Monoclinic Pd4Au2Cu5 from first principles

The starting structure is a calculated one from the Alexandria database (agm005654357).

r2SCAN: meta-GGA DFT (our DFT code), gave the structure
HSE06: hybrid DFT (our DFT code), at the r2SCAN geometry
PBEsol: plane-wave DFT (our DFT code), relaxed for itself
PET-OMat-S: machine-learned potential, relaxed for itself

Computing times, on virtual CPUs of a shared AMD EPYC server
Method | k-points | One run
r2SCAN (our DFT code) | 9×9×6 | 2.1 min on 2 CPUs
r2SCAN (VASP) | 9×9×6 | not given
PBEsol (our DFT code) | 9×9×6 | 2.5 min on 1 CPU
r2SCAN+SOC (our DFT code) | 9×9×6 | 1.9 min on 6 CPUs
HSE06 (our DFT code) | 9×9×6 | 2.4 min on 16 CPUs
HSE03 (our DFT code) | 9×9×6 | 74 s on 16 CPUs
PET-OMat-S | n/a | under 1 s on 1 CPU
One run is the wall time to compute the 11-atom cell from scratch, at fixed geometry with those k-points, plus any analysis of its bands, orbitals and charges, which differs between methods.

HSE06 tends to make a metal's bands too wide and its moments too large, so a GGA is often nearer to measurement. The density of states is a broadened average over interpolated bands, and can be 20% or more from the value at the Fermi level itself.

The crystal is monoclinic, C2/m (No. 12), with a = 13.500 Å, b = 3.872 Å, c = 6.161 Å, β = 108.0°. Its sites are Cu 2a (0, 0, 0), 4i (0.2728, 0, 0.357), 4i (0.4534, 0, 0.273); Pd 4i (0.8223, 0, 0.092), 4i (0.6335, 0, 0.177); Au 4i (0.0932, 0, 0.450).

At 0 K, PBEsol finds no imaginary vibration at the zone centre.

Property | r2SCAN | HSE06 | PBEsol | PET-OMat-S
Formation energy (eV/atom) | −0.106 | n/a | −0.093 | −0.108
Volume per atom (Å³) | 13.92 | n/a | 13.63 | 14.29
Bulk modulus (GPa) | n/a | n/a | 182 | 149
Density of states within 0.4 eV of E_F (states/eV per atom) | 0.38 | 0.24 | 0.45 | n/a
Shear modulus (GPa) | n/a | n/a | 49 | 41
Debye temperature from elasticity (K) | n/a | n/a | 277 | 256
Highest phonon at Γ (cm⁻¹) | n/a | n/a | 217 | 200

It has no band gap in r2SCAN. It has none in HSE06 or HSE03 either.